Relaxed structures: SiC

Biaxial strain was applied to SiC in the (001) plane. Positive strain is tensile. The atoms and the rest of the lattice relaxed, so that the only stress is the imposed one.

SiC (P42/mnm), relaxed in WC (GPAW):
{"group": "P4_2/mnm", "cell": {"a": 5.3, "c": 3.084}, "sites": [["C", "4g", 0.1847, 0.8153, 0], ["Si", "4f", 0.1758, 0.1758, 0]]}

SiC (P42/mnm), relaxed in SCAN (VASP):
{"group": "P4_2/mnm", "cell": {"a": 5.281, "c": 3.072}, "sites": [["C", "4g", 0.1852, 0.8148, 0], ["Si", "4f", 0.175, 0.175, 0]]}

SiC (P42/mnm), -1.6% biaxial strain in the (001) plane, relaxed in r2SCAN (VASP):
{"group": "P4_2/mnm", "cell": {"a": 5.203, "c": 3.092}, "sites": [["C", "4g", 0.1867, 0.8133, 0], ["Si", "4f", 0.1757, 0.1757, 0]]}

SiC (P42/mnm), -1.6% biaxial strain in the (001) plane, relaxed in PBEsol (Quantum ESPRESSO):
{"group": "P4_2/mnm", "cell": {"a": 5.207, "c": 3.099}, "sites": [["C", "4g", 0.1866, 0.8134, 0], ["Si", "4f", 0.176, 0.176, 0]]}

SiC (P42/mnm), -1.6% biaxial strain in the (001) plane, relaxed in WC (GPAW):
{"group": "P4_2/mnm", "cell": {"a": 5.215, "c": 3.103}, "sites": [["C", "4g", 0.1865, 0.8135, 0], ["Si", "4f", 0.1762, 0.1762, 0]]}

SiC (P42/mnm), -1.6% biaxial strain in the (001) plane, relaxed in SCAN (VASP):
{"group": "P4_2/mnm", "cell": {"a": 5.196, "c": 3.089}, "sites": [["C", "4g", 0.187, 0.813, 0], ["Si", "4f", 0.1754, 0.1754, 0]]}

SiC (P42/mnm), -0.8% biaxial strain in the (001) plane, relaxed in r2SCAN (VASP):
{"group": "P4_2/mnm", "cell": {"a": 5.245, "c": 3.083}, "sites": [["C", "4g", 0.1858, 0.8142, 0], ["Si", "4f", 0.1755, 0.1755, 0]]}

SiC (P42/mnm), -0.8% biaxial strain in the (001) plane, relaxed in PBEsol (Quantum ESPRESSO):
{"group": "P4_2/mnm", "cell": {"a": 5.249, "c": 3.089}, "sites": [["C", "4g", 0.1857, 0.8143, 0], ["Si", "4f", 0.1758, 0.1758, 0]]}

SiC (P42/mnm), -0.8% biaxial strain in the (001) plane, relaxed in WC (GPAW):
{"group": "P4_2/mnm", "cell": {"a": 5.258, "c": 3.093}, "sites": [["C", "4g", 0.1856, 0.8144, 0], ["Si", "4f", 0.176, 0.176, 0]]}

SiC (P42/mnm), -0.8% biaxial strain in the (001) plane, relaxed in SCAN (VASP):
{"group": "P4_2/mnm", "cell": {"a": 5.238, "c": 3.08}, "sites": [["C", "4g", 0.186, 0.814, 0], ["Si", "4f", 0.1752, 0.1752, 0]]}

SiC (P42/mnm), +0.8% biaxial strain in the (001) plane, relaxed in r2SCAN (VASP):
{"group": "P4_2/mnm", "cell": {"a": 5.33, "c": 3.068}, "sites": [["C", "4g", 0.1842, 0.8158, 0], ["Si", "4f", 0.1752, 0.1752, 0]]}

SiC (P42/mnm), +0.8% biaxial strain in the (001) plane, relaxed in PBEsol (Quantum ESPRESSO):
{"group": "P4_2/mnm", "cell": {"a": 5.334, "c": 3.071}, "sites": [["C", "4g", 0.184, 0.816, 0], ["Si", "4f", 0.1755, 0.1755, 0]]}

SiC (P42/mnm), +0.8% biaxial strain in the (001) plane, relaxed in WC (GPAW):
{"group": "P4_2/mnm", "cell": {"a": 5.342, "c": 3.075}, "sites": [["C", "4g", 0.1839, 0.8161, 0], ["Si", "4f", 0.1756, 0.1756, 0]]}

SiC (P42/mnm), +0.8% biaxial strain in the (001) plane, relaxed in SCAN (VASP):
{"group": "P4_2/mnm", "cell": {"a": 5.323, "c": 3.064}, "sites": [["C", "4g", 0.1844, 0.8156, 0], ["Si", "4f", 0.1749, 0.1749, 0]]}

SiC (P42/mnm), +1.6% biaxial strain in the (001) plane, relaxed in r2SCAN (VASP):
{"group": "P4_2/mnm", "cell": {"a": 5.372, "c": 3.062}, "sites": [["C", "4g", 0.1835, 0.8165, 0], ["Si", "4f", 0.1752, 0.1752, 0]]}

SiC (P42/mnm), +1.6% biaxial strain in the (001) plane, relaxed in PBEsol (Quantum ESPRESSO):
{"group": "P4_2/mnm", "cell": {"a": 5.376, "c": 3.064}, "sites": [["C", "4g", 0.1832, 0.8168, 0], ["Si", "4f", 0.1753, 0.1753, 0]]}

SiC (P42/mnm), +1.6% biaxial strain in the (001) plane, relaxed in WC (GPAW):
{"group": "P4_2/mnm", "cell": {"a": 5.385, "c": 3.068}, "sites": [["C", "4g", 0.1831, 0.8169, 0], ["Si", "4f", 0.1755, 0.1755, 0]]}

SiC (P42/mnm), +1.6% biaxial strain in the (001) plane, relaxed in SCAN (VASP):
{"group": "P4_2/mnm", "cell": {"a": 5.365, "c": 3.058}, "sites": [["C", "4g", 0.1836, 0.8164, 0], ["Si", "4f", 0.1748, 0.1748, 0]]}

SiC (P42/mnm), +1.6% biaxial strain in the (001) plane, other dimensions held, relaxed in r2SCAN (VASP):
{"group": "P4_2/mnm", "cell": {"a": 5.372, "c": 3.075}, "sites": [["C", "4g", 0.1837, 0.8163, 0], ["Si", "4f", 0.1752, 0.1752, 0]]}

SiC (P42/mnm), +1.6% biaxial strain in the (001) plane, other dimensions held, relaxed in PBEsol (Quantum ESPRESSO):
{"group": "P4_2/mnm", "cell": {"a": 5.376, "c": 3.079}, "sites": [["C", "4g", 0.1835, 0.8165, 0], ["Si", "4f", 0.1754, 0.1754, 0]]}

SiC (P42/mnm), +1.6% biaxial strain in the (001) plane, other dimensions held, relaxed in WC (GPAW):
{"group": "P4_2/mnm", "cell": {"a": 5.385, "c": 3.084}, "sites": [["C", "4g", 0.1834, 0.8166, 0], ["Si", "4f", 0.1756, 0.1756, 0]]}

SiC (P42/mnm), +1.6% biaxial strain in the (001) plane, other dimensions held, relaxed in SCAN (VASP):
{"group": "P4_2/mnm", "cell": {"a": 5.365, "c": 3.072}, "sites": [["C", "4g", 0.1838, 0.8162, 0], ["Si", "4f", 0.1749, 0.1749, 0]]}
